Relaxed structures: Sn2GeTe3

In Sn2GeTe3, every Sn atom was replaced by Cu or Pb. Each began in the structure of Sn2GeTe3, and the atoms and the lattice relaxed within its symmetry.

Sn2GeTe3 (Immm), unstable to distortion according to a learned potential, relaxed in r2SCAN (VASP):
{"group": "Immm", "cell": {"a": 4.402, "b": 6.25, "c": 13.252}, "sites": [["Ge", "2a", 0, 0, 0], ["Sn", "4i", 0, 0, 0.3314], ["Te", "2d", 0, 0.5, 0], ["Te", "4j", 0, 0.5, 0.3436]]}

Sn2GeTe3 (Immm), unstable to distortion according to a learned potential, relaxed in PBEsol (VASP):
{"group": "Immm", "cell": {"a": 4.346, "b": 6.174, "c": 13.096}, "sites": [["Ge", "2a", 0, 0, 0], ["Sn", "4i", 0, 0, 0.3306], ["Te", "2d", 0, 0.5, 0], ["Te", "4j", 0, 0.5, 0.3444]]}

Sn2GeTe3 (Immm), unstable to distortion according to a learned potential, relaxed in SOGGA (VASP):
{"group": "Immm", "cell": {"a": 4.313, "b": 6.131, "c": 13.009}, "sites": [["Ge", "2a", 0, 0, 0], ["Sn", "4i", 0, 0, 0.3302], ["Te", "2d", 0, 0.5, 0], ["Te", "4j", 0, 0.5, 0.3447]]}

Cu2GeTe3 (Immm), unstable to distortion according to a learned potential, relaxed in PBEsol (VASP):
{"group": "Immm", "cell": {"a": 3.928, "b": 5.561, "c": 11.705}, "sites": [["Cu", "4i", 0, 0, 0.3389], ["Ge", "2a", 0, 0, 0], ["Te", "2d", 0, 0.5, 0], ["Te", "4j", 0, 0.5, 0.3214]]}

Cu2GeTe3 (Immm), unstable to distortion according to a learned potential, relaxed in SOGGA (VASP):
{"group": "Immm", "cell": {"a": 3.904, "b": 5.523, "c": 11.632}, "sites": [["Cu", "4i", 0, 0, 0.3392], ["Ge", "2a", 0, 0, 0], ["Te", "2d", 0, 0.5, 0], ["Te", "4j", 0, 0.5, 0.3212]]}

Pb2GeTe3 (Immm), unstable to distortion according to a learned potential, relaxed in PBEsol (VASP):
{"group": "Immm", "cell": {"a": 4.404, "b": 6.279, "c": 13.378}, "sites": [["Ge", "2a", 0, 0, 0], ["Pb", "4i", 0, 0, 0.3286], ["Te", "2d", 0, 0.5, 0], ["Te", "4j", 0, 0.5, 0.3499]]}

Pb2GeTe3 (Immm), unstable to distortion according to a learned potential, relaxed in SOGGA (VASP):
{"group": "Immm", "cell": {"a": 4.374, "b": 6.237, "c": 13.304}, "sites": [["Ge", "2a", 0, 0, 0], ["Pb", "4i", 0, 0, 0.3281], ["Te", "2d", 0, 0.5, 0], ["Te", "4j", 0, 0.5, 0.3506]]}

Pb2GeTe3 (Immm), held on the lattice of Sn2GeTe3, relaxed in r2SCAN (VASP):
{"group": "Immm", "cell": {"a": 4.405, "b": 6.25, "c": 13.253}, "sites": [["Ge", "2a", 0, 0, 0], ["Pb", "4i", 0, 0, 0.3285], ["Te", "2d", 0, 0.5, 0], ["Te", "4j", 0, 0.5, 0.3494]]}

Pb2GeTe3 (Immm), held on the lattice of Sn2GeTe3, relaxed in PBEsol (VASP):
{"group": "Immm", "cell": {"a": 4.346, "b": 6.173, "c": 13.103}, "sites": [["Ge", "2a", 0, 0, 0], ["Pb", "4i", 0, 0, 0.3276], ["Te", "2d", 0, 0.5, 0], ["Te", "4j", 0, 0.5, 0.3502]]}

Pb2GeTe3 (Immm), held on the lattice of Sn2GeTe3, relaxed in SOGGA (VASP):
{"group": "Immm", "cell": {"a": 4.312, "b": 6.131, "c": 13.016}, "sites": [["Ge", "2a", 0, 0, 0], ["Pb", "4i", 0, 0, 0.3271], ["Te", "2d", 0, 0.5, 0], ["Te", "4j", 0, 0.5, 0.351]]}
